Relaxed structures: Mg2Pt3Si

In Mg2Pt3Si, one Mg atom in 8 was replaced by Ca, Cu or Pb. All runs used one cell of 24 atoms, in which the atoms and the lattice relaxed.

Ca substituting for Mg in Mg2Pt3Si (R-3m), 1 in 8, relaxed in r2SCAN (VASP):
{"group": "R3m", "cell": {"a": 10.901, "c": 11.38}, "sites": [["Ca", "3a", 0, 0, 0.3777], ["Mg", "3a", 0, 0, 0.6357], ["Mg", "9b", 0.0043, 0.5021, 0.6253], ["Mg", "9b", 0.1667, 0.3334, 0.7065], ["Pt", "9b", 0.0838, 0.1677, 0.1604], ["Pt", "9b", 0.1668, 0.0834, 0.8338], ["Pt", "18c", 0, 0.2525, 0.5017], ["Si", "3a", 0, 0, 0.9987], ["Si", "9b", 0.1668, 0.3336, 0.3331]]}

Ca substituting for Mg in Mg2Pt3Si (R-3m), 1 in 8, relaxed in PBEsol (VASP):
{"group": "R3m", "cell": {"a": 10.838, "c": 11.393}, "sites": [["Ca", "3a", 0, 0, 0.3776], ["Mg", "3a", 0, 0, 0.6339], ["Mg", "9b", 0.0001, 0.5, 0.3737], ["Mg", "9b", 0.0032, 0.5016, 0.625], ["Pt", "9b", 0.0838, 0.1676, 0.161], ["Pt", "9b", 0.1669, 0.0834, 0.8337], ["Pt", "18c", 0.0812, 0.4145, 0.1683], ["Si", "3a", 0, 0, 0.9987], ["Si", "9b", 0.0002, 0.5001, 0.9999]]}

Cu substituting for Mg in Mg2Pt3Si (R-3m), 1 in 8, relaxed in r2SCAN (VASP):
{"group": "R3m", "cell": {"a": 10.849, "c": 11.21}, "sites": [["Cu", "3a", 0, 0, 0.3698], ["Mg", "3a", 0, 0, 0.6107], ["Mg", "9b", 0.1668, 0.3335, 0.708], ["Mg", "9b", 0.1716, 0.3432, 0.9624], ["Pt", "9b", 0.0829, 0.1658, 0.1652], ["Pt", "9b", 0.1657, 0.0828, 0.8301], ["Pt", "18c", 0.0002, 0.2518, 0.5032], ["Si", "3a", 0, 0, 0.9978], ["Si", "9b", 0.0063, 0.5031, 0.0017]]}

Cu substituting for Mg in Mg2Pt3Si (R-3m), 1 in 8, relaxed in PBEsol (VASP):
{"group": "R3m", "cell": {"a": 10.791, "c": 11.224}, "sites": [["Cu", "3a", 0, 0, 0.3699], ["Mg", "3a", 0, 0, 0.6105], ["Mg", "9b", 0.1667, 0.3335, 0.7085], ["Mg", "9b", 0.1713, 0.3425, 0.9618], ["Pt", "9b", 0.0828, 0.1657, 0.1656], ["Pt", "9b", 0.1659, 0.0829, 0.83], ["Pt", "18c", 0, 0.2514, 0.5031], ["Si", "3a", 0, 0, 0.9976], ["Si", "9b", 0.007, 0.5035, 0.0018]]}

Pb substituting for Mg in Mg2Pt3Si (R-3m), 1 in 8, relaxed in r2SCAN (VASP):
{"group": "R3m", "cell": {"a": 10.916, "c": 11.408}, "sites": [["Mg", "3a", 0, 0, 0.6301], ["Mg", "9b", 0.0067, 0.5033, 0.6264], ["Mg", "9b", 0.1682, 0.3363, 0.7067], ["Pb", "3a", 0, 0, 0.3789], ["Pt", "9b", 0.0837, 0.1674, 0.1619], ["Pt", "9b", 0.1643, 0.0821, 0.8312], ["Pt", "18c", 0.0016, 0.2588, 0.5026], ["Si", "3a", 0, 0, 0.9999], ["Si", "9b", 0.1701, 0.3402, 0.3324]]}

Pb substituting for Mg in Mg2Pt3Si (R-3m), 1 in 8, relaxed in PBEsol (VASP):
{"group": "R3m", "cell": {"a": 10.848, "c": 11.431}, "sites": [["Mg", "3a", 0, 0, 0.6295], ["Mg", "9b", 0.0051, 0.5025, 0.6258], ["Mg", "9b", 0.1679, 0.3358, 0.7073], ["Pb", "3a", 0, 0, 0.3784], ["Pt", "9b", 0.0837, 0.1675, 0.1617], ["Pt", "9b", 0.1647, 0.0824, 0.8316], ["Pt", "18c", 0.0013, 0.2573, 0.5026], ["Si", "3a", 0, 0, 0.9995], ["Si", "9b", 0.1695, 0.3389, 0.3327]]}
